Tetragonal Ba2Au3In4Ga from first principles

The starting structure is a calculated one from the Alexandria database (agm004533104).

How was it computed?
r2SCAN: meta-GGA DFT (VASP), gave the structure
PBEsol: plane-wave DFT (GPAW), relaxed for itself
PET-OMat-S: machine-learned potential, relaxed for itself

Computing times, on virtual CPUs of a shared Intel Xeon server
Method | k-points | One run
r2SCAN (VASP) | 6×6×3 | not given
r2SCAN (GPAW) | 6×6×3 | 12 min on 6 CPUs
PBEsol (GPAW) | 6×6×3 | 1.8 min on 4 CPUs
r2SCAN+rVV10 (VASP) | 6×6×3 | not given
PET-OMat-S | n/a | under 1 s on 1 CPU
One run is the wall time to compute the 10-atom cell from scratch, at fixed geometry with those k-points, plus any analysis of its bands, orbitals and charges, which differs between methods.

A machine-learned potential finds that this structure, once disturbed, distorts and gains at least 6 meV per atom. The density of states is a broadened average over interpolated bands, and can be 20% or more from the value at the Fermi level itself. The k-mesh alone can make changes of about 3% in the density of states, so its trend here is hardly resolved.

What does the calculation predict?
Property | Method and value
Formation energy (eV/atom) | r2SCAN gives −0.614, PBEsol gives −0.546, PET-OMat-S gives −0.529
Volume per atom (Å³) | r2SCAN gives 26.37, PBEsol gives 25.55, PET-OMat-S gives 27.29
Density of states at E_F (states/eV per atom) | r2SCAN gives 0.51, PBEsol gives 0.53

It has no band gap in r2SCAN. r2SCAN-L in the program VASP has no result, as it failed a test of convergence.

What is known of its stability?
At 0 K, PET-OMat-S finds a vibration that is very soft or unstable.

Where are the atoms?
data_Ba2Au3In4Ga
_symmetry_space_group_name_H-M 'P-4m2'
_symmetry_Int_Tables_number 115
_cell_length_a 4.863
_cell_length_b 4.863
_cell_length_c 11.15
_cell_angle_alpha 90
_cell_angle_beta 90
_cell_angle_gamma 90
loop_
_atom_site_label
_atom_site_fract_x
_atom_site_fract_y
_atom_site_fract_z
Ga1 0.5 0.5 0
In1 0.5 0.5 0.5
In2 0 0 0.5
In3 0.5 0 0.1256
Ba1 0 0.5 0.2434
Au1 0 0 0
Au2 0.5 0 0.372